Relaxed structures: Mn5FeSn2

In Mn5FeSn2 at 15 GPa, every Mn atom was replaced by Ti, Ni or Re. Each began in the structure of Mn5FeSn2, and the atoms and the lattice relaxed at 15 GPa within its symmetry.

Ti5FeSn2 (Amm2), at 15 GPa, spin-polarized, relaxed in PBEsol:
{"group": "Amm2", "cell": {"a": 4.442, "b": 5.91, "c": 9.16}, "sites": [["Fe", "2b", 0.5, 0, 0.8754], ["Sn", "2a", 0, 0, 0.6539], ["Sn", "2b", 0.5, 0, 0.3426], ["Ti", "2a", 0, 0, 0.1389], ["Ti", "4d", 0, 0.2455, 0.8963], ["Ti", "4e", 0.5, 0.2446, 0.0984]]}

Ni5FeSn2 (Amm2), at 15 GPa, spin-polarized, relaxed in PBEsol:
{"group": "Amm2", "cell": {"a": 4.122, "b": 5.146, "c": 8.868}, "sites": [["Fe", "2b", 0.5, 0, 0.8501], ["Ni", "2a", 0, 0, 0.1589], ["Ni", "4d", 0, 0.2367, 0.9163], ["Ni", "4e", 0.5, 0.246, 0.0821], ["Sn", "2a", 0, 0, 0.6621], ["Sn", "2b", 0.5, 0, 0.3319]]}

Re5FeSn2 (Amm2), at 15 GPa, spin-polarized, relaxed in PBEsol:
{"group": "Amm2", "cell": {"a": 4.438, "b": 5.265, "c": 10.069}, "sites": [["Fe", "2b", 0.5, 0, 0.8572], ["Re", "2a", 0, 0, 0.1533], ["Re", "4d", 0, 0.2362, 0.4209], ["Re", "4e", 0.5, 0.235, 0.5722], ["Sn", "2a", 0, 0, 0.6897], ["Sn", "2b", 0.5, 0, 0.3135]]}
